Computed properties of Sc6PtSe5 (C2/m)

The starting structure is a calculated one from the Alexandria database (agm006137093).

Structure relaxed by r2SCAN in our DFT code. Also run on that structure: the hybrid HSE06 (our DFT code). Relaxed separately: PBEsol (our DFT code) and the machine-learned potential PET-MAD-S 1.6.

Computing times, on virtual CPUs of a shared AMD EPYC server
Method | k-points | One run
r2SCAN (our DFT code) | 6×6×6 | 1.9 min on 4 CPUs
r2SCAN (VASP) | 6×6×6 | not given
PBEsol (our DFT code) | 6×6×6 | 98 s on 2 CPUs
HSE06 (our DFT code) | 6×6×6 | 2 min on 12 CPUs
PET-MAD-S 1.6 | n/a | under 1 s on 1 CPU
One run is the wall time to compute the 12-atom cell from scratch, at fixed geometry with those k-points, plus any analysis of its bands, orbitals and charges, which differs between methods.

HSE06 tends to make a metal's bands too wide and its moments too large, so a GGA is often nearer to measurement. The density of states is a broadened average over interpolated bands, and can be 20% or more from the value at the Fermi level itself.

The crystal is monoclinic (C2/m). Its primitive cell in extended XYZ format, in Å:
12
Lattice="3.3702 -5.8357 0.0021 3.3702 5.8357 0.0021 -2.256 0 6.3449" pbc="T T T"
Sc -0.125 0 4.824
Sc 4.61 0 1.525
Sc 1.055 1.843 1.502
Sc 3.429 -1.843 4.847
Sc 3.429 1.843 4.847
Sc 1.055 -1.843 1.502
Se 2.242 0 3.175
Se 3.37 -1.934 0.002
Se 3.37 1.934 0.002
Se 2.242 -3.807 3.175
Se 2.242 3.807 3.175
Pt 0 0 0

At 0 K, PBEsol finds no imaginary vibration at the zone centre.

Property | r2SCAN | HSE06 | PBEsol | PET-MAD-S 1.6
Formation energy (eV/atom) | −1.767 | n/a | −1.595 | −1.728
Volume per atom (Å³) | 20.80 | n/a | 19.81 | 21.08
Bulk modulus (GPa) | n/a | n/a | 83 | 60
Density of states within 0.4 eV of E_F (states/eV per atom) | 0.43 | 0.30 | 0.48 | n/a
Shear modulus (GPa) | n/a | n/a | 49 | 38
Debye temperature from elasticity (K) | n/a | n/a | 349 | 310
Highest phonon at Γ (cm⁻¹) | n/a | n/a | 242 | 218

It has no band gap in r2SCAN, and the states at the Fermi level are mainly Sc d. It has none in HSE06 either.